Orthorhombic Sr2MgSe3 from first principles

This crystal was derived from Ca2MgSe3 (Immm) by replacing Ca by Sr.

Structure relaxed by HSE06 in the program VASP. Also run on that structure: GLLB-SC (GPAW). Relaxed separately: r2SCAN (VASP) and the machine-learned potential PET-OMat-S.

Computing times, on virtual CPUs of a shared Intel Xeon server
Method | k-points | One run
HSE06 (VASP) | 4×4×4 | not given
r2SCAN (VASP) | 6×6×6 | not given
GLLB-SC (GPAW) | 6×6×6 | 5.2 min on 2 CPUs
LAK (VASP) | 6×6×6 | not given
SCAN+rVV10 (VASP) | 6×6×6 | not given
M08-SO (VASP) | 4×4×4 | not given
PET-OMat-S | n/a | under 1 s on 1 CPU
One run is the wall time to compute the 6-atom cell from scratch, at fixed geometry with those k-points, plus any analysis of its bands, orbitals and charges, which differs between methods. Semilocal runs correct the energies, forces and stresses of HSE06 (VASP) for a coarse k-mesh, and a single run's time leaves them out.

A machine-learned potential finds that this structure, once disturbed, distorts and gains at least 6 meV per atom. The HSE06 k-mesh is coarse, which can put its gap about 0.05 eV off.

The crystal is orthorhombic (Immm). Its primitive cell in POSCAR format:
Sr2MgSe3
1.0
-4.2111 0 0
0 6.1324 0
2.1056 -3.0662 -6.3577
Mg Sr Se
1 2 3
Direct
0 0 0
0.6687 0.6687 0.3373
0.3313 0.3313 0.6627
0 0.5 0
0.3527 0.8527 0.7055
0.6473 0.1473 0.2945

Sr has 6 Se at 3.01 to 3.15 Å; Mg has 6 Se at 2.82 to 3.07 Å.

Property | Method and value
Band gap (eV) | HSE06 gives 3.02, r2SCAN gives 2.76, GLLB-SC gives 4.37
Formation energy (eV/atom) | HSE06 gives −1.898, r2SCAN gives −1.988, PET-OMat-S gives −1.718
Volume per atom (Å³) | HSE06 gives 27.36, r2SCAN gives 27.48, PET-OMat-S gives 27.89
Bulk modulus (GPa) | PET-OMat-S gives 44
Harmonic-mean hole mass (m_e) | r2SCAN gives 0.48

In HSE06 the gap is direct; the valence edge is mainly Se p; the conduction edge is mainly Se s and Mg s.

At 0 K, PET-OMat-S finds it unstable, with imaginary vibration at the zone centre (down to 103i cm⁻¹).